Relaxed structures: ZnIn2S2Se2

Hydrostatic pressure was applied to ZnIn2S2Se2. The atoms and the lattice relaxed at each pressure.

ZnIn2S2Se2 (P1), relaxed in r2SCAN+SOC (our DFT code):
7
Lattice="5.6 0.0022 -0.0057 -0.0007 5.646 -0.0093 -2.7941 -2.7176 5.7244" pbc="T T T"
In 2.796 2.737 0.004
S 1.27 1.37 1.415
Se 4.389 4.129 1.512
In 2.751 -0.009 2.859
Se -1.333 1.627 4.195
S 1.38 -1.496 4.306
Zn 2.799 2.926 5.704

ZnIn2S2Se2 (P1), relaxed in PBEsol+D3 (SIESTA):
7
Lattice="5.4566 0.0035 -0.0063 0.0007 5.4947 -0.0393 -2.7239 -2.676 5.5946" pbc="T T T"
In 2.726 2.646 -0.012
S 1.135 1.425 1.453
Se 4.374 3.951 1.507
In 2.664 -0.02 2.787
Se -1.212 1.641 4.022
S 1.273 -1.597 4.126
Zn 2.733 -2.662 5.584

ZnIn2S2Se2 (P1), at 2 GPa, relaxed in HSE06 (our DFT code):
7
Lattice="5.5269 0.0017 -0.0049 -0.0012 5.5748 -0.0159 -2.7566 -2.6898 5.646" pbc="T T T"
In 2.757 2.702 0.002
S 1.236 1.381 1.421
Se 4.351 4.048 1.51
In 2.715 -0.012 2.819
Se -1.286 1.618 4.109
S 1.335 -1.5 4.22
Zn 2.762 2.88 5.619

ZnIn2S2Se2 (P1), at 2 GPa, relaxed in PBEsol (our DFT code):
7
Lattice="5.4429 0.0021 -0.0046 -0.0008 5.4921 -0.0233 -2.7147 -2.6578 5.57" pbc="T T T"
In 2.714 2.66 -0.001
S 1.158 1.395 1.431
Se 4.344 3.958 1.509
In 2.672 -0.015 2.78
Se -1.229 1.643 4.02
S 1.283 -1.546 4.132
Zn 2.721 2.832 5.536

ZnIn2S2Se2 (P1), at 2 GPa, relaxed in r2SCAN (our DFT code):
7
Lattice="5.5105 0.0023 -0.0058 -0.0006 5.5576 -0.0243 -2.7497 -2.6904 5.6395" pbc="T T T"
In 2.75 2.69 -0.003
S 1.214 1.382 1.421
Se 4.357 4.037 1.497
In 2.703 -0.016 2.813
Se -1.279 1.62 4.101
S 1.33 -1.526 4.208
Zn 2.754 2.867 5.604

ZnIn2S2Se2 (P1), at 2 GPa, relaxed in r2SCAN+SOC (our DFT code):
7
Lattice="5.5102 0.0023 -0.0057 -0.0006 5.5572 -0.0243 -2.7494 -2.6901 5.6386" pbc="T T T"
In 2.75 2.69 -0.003
S 1.214 1.382 1.421
Se 4.356 4.037 1.497
In 2.703 -0.017 2.813
Se -1.279 1.62 4.1
S 1.329 -1.526 4.207
Zn 2.754 2.867 5.603

ZnIn2S2Se2 (P1), at 2 GPa, relaxed in PBEsol+D3 (SIESTA):
7
Lattice="5.3988 0.003 -0.0054 0.0002 5.4247 -0.0553 -2.6941 -2.6584 5.5128" pbc="T T T"
In 2.694 2.607 -0.021
S 1.102 1.432 1.453
Se 4.353 3.879 1.486
In 2.633 -0.028 2.743
Se -1.175 1.628 3.937
S 1.242 -1.621 4.038
Zn 2.702 -2.64 5.505

ZnIn2S2Se2 (P1), at 4 GPa, relaxed in HSE06 (our DFT code):
7
Lattice="5.4484 0.0023 -0.0041 -0.0005 5.4976 -0.0306 -2.7171 -2.668 5.5725" pbc="T T T"
In 2.717 2.66 -0.005
S 1.187 1.39 1.426
Se 4.323 3.97 1.496
In 2.672 -0.018 2.779
Se -1.237 1.61 4.027
S 1.293 -1.528 4.136
Zn 2.723 2.828 5.531

ZnIn2S2Se2 (P1), at 4 GPa, relaxed in PBEsol (our DFT code):
7
Lattice="5.3776 0.0026 -0.0041 -0.0002 5.4214 -0.0404 -2.6819 -2.6415 5.495" pbc="T T T"
In 2.679 2.62 -0.011
S 1.118 1.404 1.434
Se 4.32 3.886 1.488
In 2.635 -0.023 2.739
Se -1.188 1.63 3.939
S 1.248 -1.575 4.048
Zn 2.689 2.783 5.445

ZnIn2S2Se2 (P1), at 4 GPa, relaxed in r2SCAN (our DFT code):
7
Lattice="5.4418 0.0026 -0.0052 -0.0002 5.4868 -0.0381 -2.715 -2.6705 5.567" pbc="T T T"
In 2.714 2.651 -0.01
S 1.172 1.39 1.424
Se 4.331 3.966 1.481
In 2.666 -0.022 2.774
Se -1.237 1.611 4.023
S 1.293 -1.55 4.128
Zn 2.72 2.819 5.518

ZnIn2S2Se2 (P1), at 4 GPa, relaxed in r2SCAN+SOC (our DFT code):
7
Lattice="5.4418 0.0027 -0.0051 -0.0001 5.4865 -0.038 -2.715 -2.6704 5.5656" pbc="T T T"
In 2.714 2.651 -0.01
S 1.172 1.39 1.424
Se 4.331 3.966 1.481
In 2.666 -0.023 2.774
Se -1.237 1.61 4.022
S 1.293 -1.55 4.127
Zn 2.72 2.82 5.517

ZnIn2S2Se2 (P1), at 4 GPa, relaxed in PBEsol+D3 (SIESTA):
7
Lattice="5.3577 0.0033 -0.0042 0.0005 5.371 -0.0693 -2.6725 -2.647 5.439" pbc="T T T"
Zn 5.351 0.024 -0.004
In 2.671 2.574 -0.029
S 1.078 1.436 1.45
Se 4.338 3.825 1.463
In 2.611 -0.034 2.704
Se -1.148 1.615 3.865
S 1.222 -1.641 3.961

ZnIn2S2Se2 (P1), at 6 GPa, relaxed in HSE06 (our DFT code):
7
Lattice="5.3888 0.0026 -0.0043 -0.0003 5.4333 -0.0438 -2.6877 -2.6506 5.5077" pbc="T T T"
In 2.685 2.625 -0.012
S 1.151 1.397 1.428
Se 4.3 3.905 1.479
In 2.639 -0.024 2.744
Se -1.201 1.601 3.958
S 1.261 -1.55 4.063
Zn 2.693 2.784 5.454

ZnIn2S2Se2 (P1), at 6 GPa, relaxed in PBEsol (our DFT code):
7
Lattice="5.3282 0.0026 -0.0045 -0.0002 5.3633 -0.0543 -2.6577 -2.6277 5.4296" pbc="T T T"
In 2.652 2.586 -0.019
S 1.088 1.41 1.434
Se 4.302 3.828 1.468
In 2.607 -0.03 2.703
Se -1.158 1.618 3.872
S 1.222 -1.596 3.977
Zn 2.662 -2.62 5.421

ZnIn2S2Se2 (P1), at 6 GPa, relaxed in r2SCAN (our DFT code):
7
Lattice="5.3885 0.0029 -0.0054 0 5.4275 -0.0499 -2.6888 -2.6541 5.5027" pbc="T T T"
In 2.686 2.618 -0.017
S 1.14 1.395 1.424
Se 4.31 3.907 1.465
In 2.636 -0.028 2.739
Se -1.206 1.601 3.956
S 1.265 -1.57 4.058
Zn 2.693 -2.648 5.493

ZnIn2S2Se2 (P1), at 6 GPa, relaxed in r2SCAN+SOC (our DFT code):
7
Lattice="5.3881 0.0028 -0.0053 0 5.4271 -0.0498 -2.6885 -2.6538 5.5016" pbc="T T T"
In 2.686 2.618 -0.017
S 1.141 1.395 1.424
Se 4.309 3.907 1.464
In 2.636 -0.028 2.739
Se -1.206 1.601 3.956
S 1.265 -1.569 4.058
Zn 2.693 -2.647 5.492

ZnIn2S2Se2 (P1), at 6 GPa, relaxed in PBEsol+D3 (SIESTA):
7
Lattice="5.3204 0.004 -0.0037 0.0012 5.3262 -0.0771 -2.6538 -2.6339 5.3749" pbc="T T T"
Zn 5.314 0.031 -0.003
In 2.653 2.55 -0.034
S 1.06 1.439 1.447
Se 4.324 3.784 1.446
In 2.589 -0.04 2.671
Se -1.128 1.605 3.805
S 1.203 -1.654 3.899

ZnIn2S2Se2 (P1), at 8 GPa, relaxed in HSE06 (our DFT code):
7
Lattice="5.3409 0.0024 -0.0045 -0.0004 5.3788 -0.0552 -2.664 -2.6361 5.4497" pbc="T T T"
In 2.659 2.594 -0.019
S 1.122 1.401 1.428
Se 4.282 3.851 1.463
In 2.613 -0.03 2.712
Se -1.174 1.592 3.898
S 1.237 -1.569 4
Zn 2.667 -2.632 5.441

ZnIn2S2Se2 (P1), at 8 GPa, relaxed in PBEsol (our DFT code):
7
Lattice="5.2875 0.0023 -0.005 -0.0004 5.3149 -0.0655 -2.6379 -2.616 5.3711" pbc="T T T"
In 2.63 2.558 -0.026
S 1.065 1.414 1.432
Se 4.286 3.781 1.45
In 2.584 -0.036 2.67
Se -1.135 1.608 3.813
S 1.202 -1.613 3.915
Zn 2.64 -2.605 5.364

ZnIn2S2Se2 (P1), at 8 GPa, relaxed in r2SCAN (our DFT code):
7
Lattice="5.3445 0.0021 -0.0057 -0.0007 5.3771 -0.0599 -2.6669 -2.64 5.4447" pbc="T T T"
In 2.662 2.589 -0.023
S 1.114 1.399 1.423
Se 4.292 3.857 1.449
In 2.611 -0.033 2.707
Se -1.181 1.593 3.898
S 1.244 -1.586 3.998
Zn 2.67 -2.632 5.436

ZnIn2S2Se2 (P1), at 8 GPa, relaxed in r2SCAN+SOC (our DFT code):
7
Lattice="5.344 0.0027 -0.0056 -0.0001 5.3767 -0.0598 -2.6668 -2.6399 5.444" pbc="T T T"
In 2.662 2.59 -0.023
S 1.115 1.399 1.423
Se 4.292 3.857 1.449
In 2.611 -0.033 2.707
Se -1.181 1.593 3.898
S 1.243 -1.585 3.997
Zn 2.669 -2.631 5.435

ZnIn2S2Se2 (P1), at 8 GPa, relaxed in PBEsol+D3 (SIESTA):
7
Lattice="5.2883 0.0056 -0.0039 0.0029 5.2904 -0.0844 -2.6387 -2.6253 5.3196" pbc="T T T"
Zn 5.278 0.035 -0.003
In 2.635 2.529 -0.038
S 1.045 1.438 1.442
Se 4.31 3.752 1.428
In 2.573 -0.043 2.644
S 1.188 -1.664 3.843
Se -1.11 1.598 3.756
